Relaxed structures: Nb3Hf3GeSi2

In Nb3Hf3GeSi2, a fraction x of the Hf atoms was replaced by V. Every composition used one cell of 9 atoms with 3 of these sites, and the atoms and the lattice relaxed.

Nb3Hf2VGeSi2 (Amm2), relaxed in PBEsol (VASP):
{"group": "Amm2", "cell": {"a": 3.482, "b": 12.183, "c": 7.024}, "sites": [["Ge", "2a", 0, 0, 0.9504], ["Hf", "4e", 0.5, 0.1242, 0.1327], ["Nb", "2a", 0, 0, 0.4386], ["Nb", "4d", 0, 0.2102, 0.8018], ["Si", "4e", 0.5, 0.1682, 0.5132], ["V", "2b", 0.5, 0, 0.7156]]}

Nb3HfV2GeSi2 (Amm2), spin-polarized, relaxed in PBEsol (VASP):
{"group": "Amm2", "cell": {"a": 3.458, "b": 11.69, "c": 6.962}, "sites": [["Ge", "2a", 0, 0, 0.0303], ["Hf", "2b", 0.5, 0, 0.751], ["Nb", "2a", 0, 0, 0.4113], ["Nb", "4d", 0, 0.21, 0.7778], ["Si", "4e", 0.5, 0.1696, 0.4896], ["V", "4e", 0.5, 0.1334, 0.1363]]}

Nb3V3GeSi2 (P-62m), spin-polarized, relaxed in PBEsol (VASP):
{"group": "P-62m", "cell": {"a": 6.701, "c": 3.406}, "sites": [["Ge", "1a", 0, 0, 0], ["Nb", "3f", 0, 0.4138, 0], ["Si", "2d", "1/3", "2/3", 0.5], ["V", "3g", 0, 0.7405, 0.5]]}
